Relaxed structures: ZnAs2

In ZnAs2, one Zn atom in 16 (site 1 of 2) was replaced by Ga, Cd or Au. All runs used one cell of 48 atoms, in which the atoms and the lattice relaxed.

ZnAs2 (P21/c), relaxed in r2SCAN:
{"group": "P2_1/c", "cell": {"a": 9.275, "b": 7.689, "c": 8.014, "beta": 102.45}, "sites": [["As", "4e", 0.067, 0.7438, 0.8928], ["As", "4e", 0.2374, 0.5129, 0.4328], ["As", "4e", 0.2436, 0.508, 0.9364], ["As", "4e", 0.3852, 0.5759, 0.7192], ["Zn", "4e", 0.0817, 0.2493, 0.3942], ["Zn", "4e", 0.3888, 0.6001, 0.2232]]}

ZnAs2 (P21/c), relaxed in PBEsol:
{"group": "P2_1/c", "cell": {"a": 9.228, "b": 7.654, "c": 7.986, "beta": 102.48}, "sites": [["As", "4e", 0.0659, 0.7438, 0.8927], ["As", "4e", 0.2377, 0.5122, 0.4318], ["As", "4e", 0.2439, 0.5073, 0.9375], ["As", "4e", 0.386, 0.5768, 0.7194], ["Zn", "4e", 0.0819, 0.2494, 0.3942], ["Zn", "4e", 0.3888, 0.6003, 0.2232]]}

ZnAs2 (P21/c), relaxed in HSE12:
{"group": "P2_1/c", "cell": {"a": 9.311, "b": 7.729, "c": 8.037, "beta": 102.47}, "sites": [["As", "4e", 0.0691, 0.7443, 0.893], ["As", "4e", 0.2373, 0.5143, 0.4347], ["As", "4e", 0.2432, 0.51, 0.9347], ["As", "4e", 0.3829, 0.5759, 0.7189], ["Zn", "4e", 0.0814, 0.2488, 0.3945], ["Zn", "4e", 0.3895, 0.5997, 0.2236]]}

Ga substituting for Zn (site 1 of 2) in ZnAs2 (P21/c), 1 in 16, relaxed in r2SCAN:
48
Lattice="7.5168 -0.0037 7.8597 -1.726 7.6789 7.8926 -1.7259 -7.6861 7.8996" pbc="T T T"
As -0.092 -1.895 3.089
Ga 0.055 1.914 3.109
As 1.486 -0.089 3.457
Zn 2.354 -0.766 5.743
As 4.353 0.584 6.145
Zn -0.743 -5.762 7.046
As -0.932 -1.958 7.042
As -0.932 5.728 7.036
Zn -0.757 1.924 7.098
As 0.637 -3.765 7.381
As 0.598 -0.106 7.368
As 0.629 3.921 7.407
As 5.176 0.072 8.418
Zn 1.511 -3.085 9.606
As 1.445 -0.601 9.627
Zn 1.482 4.631 9.651
As 3.487 -4.431 10.094
Zn 3.429 0.763 10.061
As 3.466 3.251 10.087
As -1.815 -1.888 10.984
Zn -1.654 1.91 11.008
As -0.258 -3.736 11.288
As -0.24 -0.09 11.346
As -0.265 3.943 11.292
As 4.3 0.055 12.294
As 4.32 3.756 12.34
As 4.325 -3.939 12.36
Zn 5.713 -1.926 12.652
As 5.841 1.889 12.695
As 0.582 -3.286 13.583
Zn 0.636 -0.793 13.578
As 0.594 4.429 13.551
Zn 2.59 -4.62 14.018
As 2.623 0.576 14.025
Zn 2.581 3.066 14.007
As -1.115 -0.11 15.23
As 3.428 -3.912 16.276
As 3.461 0.086 16.293
As 3.435 3.759 16.254
As 4.991 -5.744 16.578
Zn 4.851 -1.927 16.583
As 4.993 1.941 16.607
Zn 4.852 5.738 16.578
As -0.277 -0.564 17.496
Zn 1.725 0.768 17.956
As 2.572 0.064 20.204
Zn 3.985 -1.914 20.544
As 4.129 1.88 20.561

Ga substituting for Zn (site 1 of 2) in ZnAs2 (P21/c), 1 in 16, relaxed in PBEsol:
48
Lattice="7.4754 -0.0033 7.8276 -1.7201 7.6467 7.8641 -1.72 -7.6532 7.8705" pbc="T T T"
As -0.103 -1.891 3.074
Ga 0.055 1.906 3.097
As 1.483 -0.093 3.453
Zn 2.341 -0.766 5.719
As 4.322 0.588 6.118
Zn -0.74 -5.737 7.021
As -0.939 -1.948 7.015
As -0.938 5.706 7.009
Zn -0.753 1.917 7.072
As 0.599 -0.1 7.332
As 0.632 -3.752 7.362
As 0.624 3.901 7.388
As 5.138 0.064 8.391
Zn 1.501 -3.068 9.57
As 1.44 -0.602 9.593
Zn 1.472 4.614 9.614
Zn 3.408 0.764 10.024
As 3.437 3.232 10.047
As 3.46 -4.418 10.054
As -1.82 -1.88 10.942
Zn -1.649 1.902 10.968
As -0.251 -3.717 11.24
As -0.263 3.919 11.241
As -0.243 -0.083 11.313
As 4.271 0.051 12.238
As 4.293 -3.916 12.32
As 4.285 3.748 12.301
Zn 5.678 -1.916 12.603
As 5.809 1.883 12.654
As 0.583 -3.264 13.535
Zn 0.629 -0.792 13.526
As 0.591 4.414 13.502
Zn 2.572 -4.601 13.965
As 2.597 0.58 13.971
Zn 2.562 3.051 13.955
As -1.108 -0.104 15.165
As 3.402 -3.89 16.205
As 3.432 0.081 16.239
As 3.41 3.747 16.183
As 4.965 -5.722 16.507
Zn 4.819 -1.919 16.519
As 4.97 1.932 16.546
Zn 4.82 5.714 16.513
As -0.273 -0.568 17.432
Zn 1.711 0.766 17.89
As 2.551 0.061 20.12
Zn 3.956 -1.906 20.466
As 4.11 1.875 20.484

Ga substituting for Zn (site 1 of 2) in ZnAs2 (P21/c), 1 in 16, relaxed in HSE06:
48
Lattice="7.5437 -0.0037 7.8942 -1.7367 7.7239 7.9314 -1.7366 -7.7314 7.9388" pbc="T T T"
As -0.078 -1.896 3.107
Ga 0.049 1.923 3.123
As 1.493 -0.089 3.463
Zn 2.366 -0.766 5.776
As 4.388 0.59 6.18
Zn -0.754 -5.793 7.081
As -0.923 -1.979 7.079
Zn -0.767 1.938 7.131
As -0.923 5.754 7.074
As 0.645 -3.781 7.406
As 0.588 -0.12 7.414
As 0.635 3.951 7.437
As 5.204 0.085 8.446
Zn 1.515 -3.107 9.654
As 1.427 -0.609 9.668
Zn 1.489 4.662 9.702
As 3.514 -4.46 10.146
Zn 3.432 0.765 10.104
As 3.494 3.268 10.14
As -1.813 -1.895 11.04
Zn -1.67 1.917 11.061
As -0.279 -3.754 11.353
As -0.238 -0.102 11.391
As -0.279 3.982 11.357
As 4.345 -3.975 12.403
As 4.307 0.064 12.361
As 4.344 3.765 12.385
Zn 5.735 -1.935 12.712
As 5.849 1.894 12.745
As 0.555 -3.309 13.643
Zn 0.64 -0.8 13.646
As 0.571 4.46 13.61
Zn 2.588 -4.645 14.08
As 2.647 0.584 14.095
Zn 2.581 3.088 14.069
As -1.135 -0.124 15.312
As 3.435 3.772 16.344
As 3.428 -3.945 16.366
As 3.475 0.098 16.357
As 4.991 -5.77 16.66
Zn 4.867 -1.941 16.661
As 4.99 1.957 16.682
Zn 4.87 5.768 16.658
As -0.31 -0.564 17.575
Zn 1.719 0.769 18.038
As 2.566 0.072 20.313
Zn 3.998 -1.921 20.643
As 4.121 1.886 20.656

Cd substituting for Zn (site 1 of 2) in ZnAs2 (P21/c), 1 in 16, relaxed in r2SCAN:
48
Lattice="7.5871 0.0067 7.8364 -1.72 7.7315 7.8581 -1.7212 -7.7194 7.8459" pbc="T T T"
As -0.034 -1.908 3.081
Cd 0.137 1.928 3.11
As 1.611 -0.178 3.429
Zn 2.401 -0.826 5.691
As 4.361 0.589 6.105
Zn -0.779 -5.777 6.988
As -0.918 -1.969 7.007
Zn -0.787 1.937 7.04
As -0.922 5.751 7.011
As 0.604 -0.096 7.299
As 0.642 3.93 7.334
As 0.637 -3.791 7.365
As 5.245 0.107 8.343
Zn 1.558 -3.03 9.585
As 1.485 -0.543 9.55
Zn 1.507 4.595 9.585
As 3.522 -4.443 10.035
Zn 3.499 0.787 10.014
As 3.522 3.277 10.046
As -1.755 -1.849 10.94
Zn -1.64 1.931 10.949
As -0.167 -3.641 11.27
As -0.198 -0.027 11.272
As -0.255 3.941 11.259
As 4.404 -3.955 12.28
As 4.313 0.067 12.283
As 4.36 3.79 12.302
Zn 5.787 -1.909 12.587
As 5.823 1.898 12.674
As 0.648 -3.211 13.526
Zn 0.633 -0.724 13.545
As 0.607 4.422 13.515
Zn 2.623 -4.62 13.923
As 2.64 0.601 13.998
Zn 2.617 3.093 13.963
As -1.138 -0.091 15.183
As 3.467 -3.894 16.169
As 3.549 0.117 16.229
As 3.5 3.81 16.2
As 5.009 -5.728 16.427
Zn 4.93 -1.925 16.526
As 5.059 1.992 16.547
Zn 4.924 5.806 16.528
As -0.19 -0.632 17.39
Zn 1.776 0.781 17.866
As 2.627 0.081 20.117
Zn 4.063 -1.911 20.439
As 4.194 1.898 20.441

Cd substituting for Zn (site 1 of 2) in ZnAs2 (P21/c), 1 in 16, relaxed in PBEsol:
48
Lattice="7.5463 0.006 7.8043 -1.7144 7.6932 7.8287 -1.7149 -7.6818 7.8174" pbc="T T T"
As -0.044 -1.898 3.069
Cd 0.131 1.918 3.095
As 1.6 -0.168 3.424
Zn 2.385 -0.822 5.671
As 4.33 0.592 6.08
Zn -0.773 -5.749 6.96
As -0.925 -1.96 6.98
Zn -0.782 1.927 7.013
As -0.93 5.722 6.983
As 0.633 -3.778 7.346
As 0.603 -0.091 7.265
As 0.638 3.905 7.315
As 5.212 0.1 8.319
Zn 1.548 -3.016 9.546
As 1.482 -0.547 9.516
Zn 1.495 4.574 9.549
As 3.494 -4.429 9.996
Zn 3.48 0.783 9.977
As 3.494 3.254 10.006
As -1.76 -1.841 10.897
Zn -1.633 1.921 10.907
As -0.167 -3.632 11.218
As -0.199 -0.024 11.238
As -0.252 3.917 11.208
As 4.374 -3.93 12.242
As 4.286 0.059 12.226
As 4.329 3.777 12.263
Zn 5.753 -1.9 12.538
As 5.799 1.887 12.623
As 0.647 -3.192 13.476
Zn 0.625 -0.723 13.493
As 0.607 4.407 13.465
Zn 2.606 -4.601 13.869
As 2.616 0.603 13.943
Zn 2.6 3.076 13.911
As -1.133 -0.086 15.119
As 3.44 -3.869 16.099
As 3.476 3.796 16.13
As 3.522 0.11 16.175
As 4.988 -5.698 16.364
Zn 4.898 -1.917 16.462
As 5.037 1.982 16.483
Zn 4.891 5.778 16.465
As -0.189 -0.634 17.327
Zn 1.761 0.777 17.8
As 2.606 0.073 20.033
Zn 4.035 -1.904 20.361
As 4.175 1.887 20.362

Cd substituting for Zn (site 1 of 2) in ZnAs2 (P21/c), 1 in 16, relaxed in HSE12:
48
Lattice="7.6165 0.0061 7.857 -1.726 7.768 7.8775 -1.7267 -7.7566 7.8662" pbc="T T T"
As -0.017 -1.92 3.091
Cd 0.133 1.934 3.118
As 1.606 -0.183 3.423
Zn 2.412 -0.819 5.707
As 4.4 0.592 6.125
Zn -0.786 -5.802 7.01
As -0.9 -1.978 7.027
As -0.903 5.779 7.031
Zn -0.793 1.951 7.057
As 0.601 -0.108 7.337
As 0.649 3.963 7.341
As 0.644 -3.796 7.368
As 5.272 0.117 8.351
Zn 1.565 -3.056 9.614
As 1.471 -0.552 9.574
Zn 1.521 4.617 9.615
Zn 3.507 0.784 10.037
As 3.556 -4.465 10.066
As 3.556 3.292 10.075
As -1.744 -1.859 10.97
Zn -1.65 1.936 10.977
As -0.183 -3.657 11.311
As -0.196 -0.043 11.287
As -0.261 3.972 11.301
As 4.428 -3.986 12.298
As 4.334 0.081 12.327
As 4.387 3.794 12.318
Zn 5.814 -1.916 12.62
As 5.837 1.908 12.698
As 0.593 4.448 13.543
As 0.63 -3.232 13.554
Zn 0.645 -0.727 13.581
Zn 2.63 -4.638 13.957
As 2.674 0.603 14.034
Zn 2.623 3.113 13.992
As -1.144 -0.103 15.236
As 3.482 -3.929 16.227
As 3.57 0.127 16.254
As 3.511 3.813 16.253
As 5.015 -5.759 16.477
Zn 4.954 -1.939 16.567
As 5.059 2 16.586
Zn 4.948 5.827 16.568
As -0.214 -0.631 17.434
Zn 1.78 0.779 17.908
As 2.638 0.094 20.182
Zn 4.084 -1.917 20.492
As 4.192 1.907 20.494

Cd substituting for Zn (site 1 of 2) in ZnAs2 (P21/c), 1 in 16, relaxed in HSE06:
48
Lattice="7.6269 0.0061 7.8718 -1.7297 7.7786 7.8936 -1.7304 -7.7672 7.8823" pbc="T T T"
As -0.019 -1.923 3.097
Cd 0.13 1.937 3.124
As 1.609 -0.182 3.432
Zn 2.414 -0.823 5.717
As 4.403 0.592 6.135
Zn -0.79 -5.81 7.024
As -0.904 -1.98 7.041
As -0.908 5.788 7.045
Zn -0.797 1.953 7.072
As 0.603 -0.105 7.349
As 0.643 -3.803 7.385
As 0.648 3.966 7.358
As 5.277 0.115 8.369
Zn 1.565 -3.058 9.633
As 1.475 -0.551 9.594
Zn 1.521 4.625 9.633
As 3.557 -4.471 10.085
Zn 3.512 0.788 10.057
As 3.558 3.297 10.095
As -1.75 -1.862 10.992
Zn -1.655 1.939 10.999
As -0.182 -3.664 11.332
As -0.199 -0.041 11.312
As -0.261 3.975 11.322
As 4.431 -3.989 12.325
As 4.338 0.08 12.349
As 4.39 3.802 12.344
Zn 5.823 -1.918 12.645
As 5.845 1.911 12.724
As 0.632 -3.237 13.583
Zn 0.642 -0.73 13.608
As 0.594 4.453 13.571
Zn 2.634 -4.647 13.985
Zn 2.627 3.115 14.021
As 2.673 0.603 14.061
As -1.146 -0.101 15.265
As 3.485 -3.933 16.256
As 3.571 0.125 16.289
As 3.515 3.82 16.284
As 5.022 -5.767 16.509
Zn 4.961 -1.941 16.6
As 5.066 2.002 16.62
Zn 4.955 5.836 16.601
As -0.213 -0.631 17.47
Zn 1.781 0.782 17.945
As 2.64 0.092 20.22
Zn 4.09 -1.92 20.533
As 4.198 1.91 20.534

Au substituting for Zn (site 1 of 2) in ZnAs2 (P21/c), 1 in 16, relaxed in r2SCAN:
48
Lattice="7.6372 0.0135 7.7767 -1.7029 7.7479 7.7774 -1.6964 -7.713 7.7444" pbc="T T T"
As -0.006 -1.898 3.044
Au 0.205 1.943 3.098
As 1.581 -0.112 3.382
Zn 2.422 -0.813 5.602
As 4.384 0.595 6.052
As -0.894 -1.963 6.924
Zn -0.726 1.946 6.914
As -0.895 5.77 6.941
Zn -0.741 -5.787 6.977
As 0.632 -0.095 7.206
As 0.659 -3.783 7.297
As 0.667 3.947 7.264
As 5.278 0.093 8.281
Zn 1.578 -3.029 9.505
As 1.515 -0.537 9.453
Zn 1.547 4.624 9.493
As 3.563 -4.433 9.929
Zn 3.52 0.794 9.916
As 3.548 3.29 9.94
As -1.714 -1.849 10.82
Zn -1.596 1.956 10.835
As -0.171 -3.686 11.142
As -0.221 3.963 11.134
As -0.175 -0.016 11.152
As 4.405 0.106 12.15
As 4.453 -3.922 12.162
As 4.407 3.825 12.177
Zn 5.853 -1.882 12.454
As 5.92 1.966 12.463
As 0.699 -3.197 13.37
Zn 0.698 -0.716 13.39
As 0.653 4.446 13.377
Zn 2.666 -4.607 13.779
As 2.702 0.617 13.838
Zn 2.657 3.109 13.816
As -1.077 -0.075 15.014
As 3.562 -3.905 16.01
As 3.573 3.825 16.029
As 3.61 0.118 16.059
As 5.072 -5.755 16.371
Zn 4.997 -1.921 16.369
As 5.118 1.989 16.358
Zn 4.988 5.822 16.378
As -0.137 -0.606 17.218
Zn 1.827 0.806 17.676
As 2.712 0.121 19.914
Zn 4.14 -1.876 20.224
As 4.253 1.952 20.27

Au substituting for Zn (site 1 of 2) in ZnAs2 (P21/c), 1 in 16, relaxed in PBEsol:
48
Lattice="7.6025 0.0109 7.7422 -1.6946 7.7098 7.7398 -1.6895 -7.6817 7.7133" pbc="T T T"
As -0.01 -1.891 3.031
Au 0.205 1.932 3.086
As 1.573 -0.105 3.379
Zn 2.415 -0.816 5.582
As 4.356 0.596 6.022
Zn -0.74 -5.763 6.946
As -0.898 -1.955 6.893
Zn -0.725 1.933 6.883
As -0.899 5.742 6.907
As 0.635 -0.092 7.167
As 0.664 3.921 7.237
As 0.655 -3.774 7.275
As 5.252 0.088 8.251
As 1.516 -0.543 9.414
Zn 1.544 4.601 9.448
Zn 1.577 -3.014 9.461
As 3.538 -4.423 9.884
Zn 3.506 0.789 9.872
As 3.527 3.265 9.892
As -1.712 -1.848 10.771
Zn -1.59 1.943 10.786
As -0.164 -3.683 11.082
As -0.174 -0.015 11.113
As -0.213 3.933 11.074
As 4.426 -3.902 12.117
As 4.384 0.096 12.088
As 4.381 3.809 12.132
Zn 5.819 -1.879 12.397
As 5.901 1.952 12.41
As 0.704 -3.184 13.312
Zn 0.695 -0.722 13.333
As 0.659 4.425 13.318
Zn 2.653 -4.595 13.72
As 2.681 0.613 13.776
Zn 2.644 3.086 13.755
As -1.069 -0.075 14.942
As 3.546 -3.887 15.928
As 3.557 3.807 15.948
As 3.587 0.105 15.997
As 5.06 -5.732 16.303
Zn 4.967 -1.917 16.296
As 5.104 1.973 16.287
Zn 4.958 5.793 16.303
As -0.129 -0.615 17.145
Zn 1.818 0.799 17.597
As 2.7 0.107 19.815
Zn 4.114 -1.878 20.133
As 4.242 1.937 20.181

Au substituting for Zn (site 1 of 2) in ZnAs2 (P21/c), 1 in 16, relaxed in HSE06:
48
Lattice="7.6715 0.0116 7.8113 -1.7144 7.7916 7.8138 -1.7085 -7.7612 7.7853" pbc="T T T"
As 0.01 -1.911 3.06
Au 0.196 1.949 3.117
As 1.578 -0.115 3.385
Zn 2.432 -0.813 5.627
As 4.422 0.595 6.087
Zn -0.737 1.961 6.944
Zn -0.751 -5.82 7.02
As -0.884 -1.974 6.96
As -0.882 5.806 6.974
As 0.663 -3.794 7.32
As 0.628 -0.105 7.255
As 0.67 3.982 7.285
As 5.305 0.099 8.313
As 1.498 -0.545 9.497
Zn 1.551 4.653 9.541
Zn 1.582 -3.056 9.557
As 3.595 -4.46 9.984
Zn 3.524 0.794 9.959
As 3.571 3.308 9.989
As -1.711 -1.871 10.875
Zn -1.619 1.959 10.887
As -0.188 -3.716 11.203
As -0.183 -0.034 11.195
As -0.233 3.991 11.197
As 4.477 -3.96 12.212
As 4.42 0.113 12.214
As 4.431 3.833 12.219
Zn 5.885 -1.895 12.512
As 5.927 1.973 12.508
As 0.68 -3.228 13.428
As 0.635 4.471 13.433
Zn 0.702 -0.728 13.454
Zn 2.674 -4.638 13.846
As 2.727 0.617 13.904
Zn 2.66 3.126 13.878
As -1.088 -0.087 15.102
As 3.57 -3.943 16.107
As 3.626 0.126 16.12
As 3.581 3.833 16.115
Zn 5.023 -1.937 16.446
As 5.121 1.999 16.429
As 5.07 -5.792 16.46
Zn 5.015 5.848 16.452
As -0.164 -0.607 17.304
Zn 1.829 0.806 17.76
As 2.717 0.127 20.025
Zn 4.158 -1.89 20.32
As 4.252 1.956 20.371
